Relaxed structures: SnSbTe3

In SnSbTe3, one Sb atom in 8 was replaced by Si or P. All runs used one cell of 40 atoms, in which the atoms and the lattice relaxed.

SnSbTe3 (P21/m), relaxed in r2SCAN+rVV10 (our DFT code):
{"group": "P2_1/m", "cell": {"a": 7.285, "b": 4.237, "c": 10.514, "beta": 90.24}, "sites": [["Sb", "2e", 0.4122, 0.25, 0.8073], ["Sn", "2e", 0.0844, 0.25, 0.1874], ["Te", "2e", 0.0778, 0.25, 0.6483], ["Te", "2e", 0.2514, 0.75, 0.0006], ["Te", "2e", 0.4205, 0.25, 0.3529]]}

SnSbTe3 (P21/m), relaxed in rVV10 (our DFT code):
{"group": "P2_1/m", "cell": {"a": 7.444, "b": 4.354, "c": 10.523, "beta": 91.18}, "sites": [["Sb", "2e", 0.4059, 0.25, 0.8041], ["Sn", "2e", 0.0902, 0.25, 0.1933], ["Te", "2e", 0.07, 0.25, 0.6398], ["Te", "2e", 0.2517, 0.75, 0.0005], ["Te", "2e", 0.4337, 0.25, 0.3594]]}

SnSbTe3 (P21/m), relaxed in BEEF-vdW (VASP):
{"group": "P2_1/m", "cell": {"a": 7.45, "b": 4.338, "c": 10.754, "beta": 90.83}, "sites": [["Sb", "2e", 0.4086, 0.25, 0.8072], ["Sn", "2e", 0.0874, 0.25, 0.1878], ["Te", "2e", 0.0741, 0.25, 0.6497], ["Te", "2e", 0.2536, 0.75, 0.9995], ["Te", "2e", 0.4281, 0.25, 0.3509]]}

Si substituting for Sb in SnSbTe3 (P21/m), 1 in 8, relaxed in r2SCAN+rVV10 (our DFT code):
40
Lattice="7.2482 8.4589 0.0603 7.2482 -8.4589 0.0603 -7.1409 0 -10.5214" pbc="T T T"
Sn 0.641 -5.287 -8.584
Sn 0.723 -1.01 -8.531
Sb -2.909 1.062 -8.475
Sn 0.718 3.172 -8.472
Sn 0.723 7.355 -8.531
Sb -2.892 -3.165 -8.441
Sb 4.339 -3.177 -8.415
Sb 4.356 1.051 -8.38
Te 3.04 -5.287 -6.789
Te -0.455 -3.164 -6.812
Te 6.793 1.049 -6.751
Te -0.506 1.066 -6.774
Te 6.742 -3.181 -6.714
Te 3.115 -1.065 -6.721
Te 3.142 3.172 -6.701
Te 3.115 7.409 -6.721
Te 0.573 -1.036 -3.693
Te 4.282 1.053 -3.676
Te 0.622 3.172 -3.703
Te 4.282 5.291 -3.676
Te 7.821 -1.079 -3.633
Te 4.11 -7.184 -3.512
Te 4.11 -3.39 -3.512
Te 8.064 3.172 -3.463
Sb 2.997 -1.078 -1.992
Sb 3.035 3.172 -2.021
Sn 6.636 -7.369 -1.914
Sn 6.636 -3.204 -1.914
Sb 10.245 -1.037 -1.932
Sn 6.681 1.046 -1.896
Si 10.232 3.172 -1.885
Sn 6.681 5.299 -1.896
Te 5.311 -5.287 -0.022
Te 9.063 -3.166 0.046
Te 5.424 -1.059 0.025
Te 1.815 1.052 -0.014
Te 9.125 1.13 0.019
Te 5.443 3.172 0.039
Te 9.125 5.214 0.019
Te 12.672 -1.056 0.085

Si substituting for Sb in SnSbTe3 (P21/m), 1 in 8, relaxed in rVV10 (our DFT code):
40
Lattice="7.4288 8.6569 0.0488 7.4288 -8.6569 0.0488 -7.3021 0 -10.521" pbc="T T T"
Sn 0.657 -5.411 -8.539
Sn 0.771 -1.021 -8.489
Sn 0.771 7.513 -8.489
Sb -2.934 -3.237 -8.406
Sb 4.466 -3.249 -8.39
Sb -2.962 1.085 -8.438
Sb 4.495 1.072 -8.357
Sn 0.743 3.246 -8.413
Te 3.157 -5.411 -6.735
Te -0.454 -3.239 -6.724
Te 3.237 -1.092 -6.658
Te -0.525 1.083 -6.683
Te 6.975 1.075 -6.675
Te 3.237 7.585 -6.658
Te 6.904 -3.247 -6.634
Te 3.262 3.246 -6.648
Te 0.602 -1.061 -3.775
Te 0.65 3.246 -3.79
Te 8.03 -1.104 -3.726
Te 4.365 1.068 -3.739
Te 4.365 5.425 -3.739
Te 4.203 -7.385 -3.639
Te 4.203 -3.436 -3.639
Te 8.245 3.246 -3.616
Sb 3.106 3.246 -2.055
Si 10.484 3.246 -2.092
Sn 6.79 -7.537 -1.978
Sn 6.79 -3.285 -1.978
Sb 3.061 -1.107 -2.019
Sb 10.49 -1.057 -1.97
Sn 6.855 1.075 -1.953
Sn 6.855 5.418 -1.953
Te 5.448 -5.411 -0.014
Te 9.288 -3.236 0.038
Te 5.561 -1.081 0.021
Te 1.859 1.071 -0.011
Te 9.35 1.15 0.037
Te 5.576 3.246 0.034
Te 9.35 5.343 0.037
Te 12.99 -1.083 0.07

Si substituting for Sb in SnSbTe3 (P21/m), 1 in 8, relaxed in BEEF-vdW (VASP):
40
Lattice="7.4306 8.6318 0.062 7.4306 -8.6318 0.062 -7.3209 0 -10.7854" pbc="T T T"
Te -1.759 3.237 -10.737
Sn 0.653 -5.395 -8.804
Sn 0.729 -1.029 -8.735
Sb -2.986 1.079 -8.693
Sn 0.713 3.237 -8.659
Sn 0.729 7.503 -8.735
Sb -2.968 -3.227 -8.643
Sb 4.445 -3.237 -8.631
Sb 4.463 1.07 -8.581
Te 3.107 -5.395 -7.001
Te -0.486 -3.219 -7.01
Te -0.563 1.085 -6.954
Te 6.868 -3.243 -6.892
Te 3.201 -1.079 -6.912
Te 6.945 1.061 -6.948
Te 3.239 3.237 -6.888
Te 3.201 7.553 -6.912
Te 0.609 -1.063 -3.763
Te 0.67 3.237 -3.785
Te 8.04 -1.095 -3.701
Te 4.394 1.071 -3.743
Te 4.394 5.403 -3.743
Te 4.191 -7.287 -3.545
Te 4.191 -3.502 -3.545
Te 8.333 3.237 -3.49
Sb 3.121 3.237 -2.074
Sn 6.816 -7.512 -1.971
Sn 6.816 -3.278 -1.971
Sb 3.074 -1.102 -2.035
Sb 10.505 -1.056 -1.973
Sn 6.855 1.063 -1.939
Si 10.495 3.237 -1.868
Sn 6.855 5.411 -1.939
Te 5.399 -5.395 -0.052
Te 9.305 -3.227 0.012
Te 5.545 -1.08 0.019
Te 1.874 1.069 -0.05
Te 9.391 1.188 -0.029
Te 9.391 5.286 -0.029
Te 12.976 -1.078 0.081

P substituting for Sb in SnSbTe3 (P21/m), 1 in 8, relaxed in r2SCAN+rVV10 (our DFT code):
40
Lattice="7.252 8.4383 0.0549 7.252 -8.4383 0.0549 -7.1365 0 -10.5536" pbc="T T T"
Sn 0.611 -5.274 -8.598
Sn 0.746 -0.996 -8.578
Sn 0.746 7.325 -8.578
Sb -2.885 -3.159 -8.455
Sb -2.902 1.052 -8.48
Sn 0.704 3.164 -8.502
Sb 4.35 -3.162 -8.425
Sb 4.367 1.05 -8.4
Te 3.074 -5.274 -6.811
Te -0.454 -3.153 -6.827
Te -0.498 1.048 -6.791
Te 6.798 1.044 -6.772
Te 6.754 -3.157 -6.737
Te 3.115 -1.062 -6.74
Te 3.13 3.164 -6.729
Te 3.115 7.391 -6.74
Te 0.566 -1.022 -3.67
Te 4.301 1.039 -3.665
Te 0.629 3.164 -3.715
Te 4.301 5.29 -3.665
Te 4.135 -7.2 -3.639
Te 4.135 -3.348 -3.639
Te 7.818 -1.088 -3.615
Te 8.037 3.164 -3.587
P 3.009 -5.274 -2.342
Sb 3.046 3.164 -2.045
Sn 6.633 -7.322 -1.889
Sn 6.633 -3.226 -1.889
Sb 2.974 -1.069 -1.947
Sb 10.226 -1.04 -1.892
Sn 6.707 1.04 -1.859
Sn 6.707 5.289 -1.859
Te 5.322 -5.274 0.03
Te 9.076 -3.163 0.046
Te 5.428 -1.07 0.033
Te 1.824 1.054 -0.009
Te 5.438 3.164 0.04
Te 12.68 -1.04 0.088
Te 9.123 1.105 0.066
Te 9.123 5.224 0.066

P substituting for Sb in SnSbTe3 (P21/m), 1 in 8, relaxed in rVV10 (our DFT code):
40
Lattice="7.4286 8.642 0.0436 7.4286 -8.642 0.0436 -7.2938 0 -10.5563" pbc="T T T"
Te 2.057 1.134 -10.493
Te -1.725 3.241 -10.52
Te 2.057 5.348 -10.493
Sn 0.63 -5.401 -8.56
Sn 0.789 -1.015 -8.541
Sb -2.95 1.072 -8.459
Sn 0.737 3.241 -8.453
Sn 0.789 7.497 -8.541
Sb -2.926 -3.231 -8.415
Sb 4.479 -3.233 -8.415
Sb 4.503 1.07 -8.372
Te 3.18 -5.401 -6.779
Te -0.451 -3.233 -6.744
Te 6.919 -3.229 -6.67
Te 3.238 -1.091 -6.68
Te -0.509 1.069 -6.714
Te 6.977 1.072 -6.701
Te 3.25 3.241 -6.674
Te 3.238 7.572 -6.68
Te 0.587 -1.046 -3.76
Te 0.66 3.241 -3.807
Te 4.205 -7.368 -3.717
Te 4.205 -3.435 -3.717
Te 8.016 -1.115 -3.716
Te 4.382 1.058 -3.741
Te 8.251 3.241 -3.692
Te 4.382 5.424 -3.741
P 3.072 -5.401 -2.388
Sb 3.116 3.241 -2.087
Sn 6.786 -7.495 -1.959
Sn 6.786 -3.307 -1.959
Sb 3.038 -1.094 -1.991
Sb 10.467 -1.066 -1.947
Sn 6.873 1.069 -1.925
Sn 6.873 5.413 -1.925
Te 5.438 -5.401 0.019
Te 9.3 -3.235 0.023
Te 5.559 -1.094 0.021
Te 1.871 1.074 -0.02
Te 12.987 -1.066 0.065

P substituting for Sb in SnSbTe3 (P21/m), 1 in 8, relaxed in BEEF-vdW (VASP):
40
Lattice="7.4173 8.6339 0.0474 7.4173 -8.6339 0.0474 -7.2862 0 -10.8114" pbc="T T T"
Te -1.868 -5.396 -10.752
Te -1.743 -1.096 -10.771
Te -1.737 3.238 -10.754
Te 5.674 -1.063 -10.724
Te 2.061 1.115 -10.732
Te 2.061 5.36 -10.732
Sn 0.609 -5.396 -8.812
Sn 0.786 -1.003 -8.805
Sn 0.786 7.478 -8.805
Sb -2.949 1.076 -8.696
Sn 0.731 3.238 -8.709
Sb -2.93 -3.223 -8.645
Sb 4.469 -3.234 -8.649
Sb 4.488 1.065 -8.598
Te 3.171 -5.396 -7.026
Te -0.452 -3.222 -7.016
Te -0.511 1.069 -6.984
Te 6.966 1.064 -6.969
Te 6.907 -3.227 -6.936
Te 3.215 -1.095 -6.933
Te 3.238 3.238 -6.92
Te 3.215 7.57 -6.933
Te 0.666 3.238 -3.793
Te 4.204 -7.354 -3.743
Te 4.204 -3.438 -3.743
Te 8.003 -1.122 -3.683
Te 0.586 -1.037 -3.731
Te 4.383 1.059 -3.731
Te 8.241 3.238 -3.698
Te 4.383 5.417 -3.731
P 3.076 -5.396 -2.495
Sb 3.118 3.238 -2.112
Sb 3.025 -1.08 -1.989
Sn 6.778 -7.479 -1.944
Sn 6.778 -3.313 -1.944
Sb 10.443 -1.078 -1.942
Sn 6.865 1.061 -1.903
Sn 6.865 5.414 -1.903
Te 9.296 -3.227 0.014
Te 1.879 1.068 -0.034
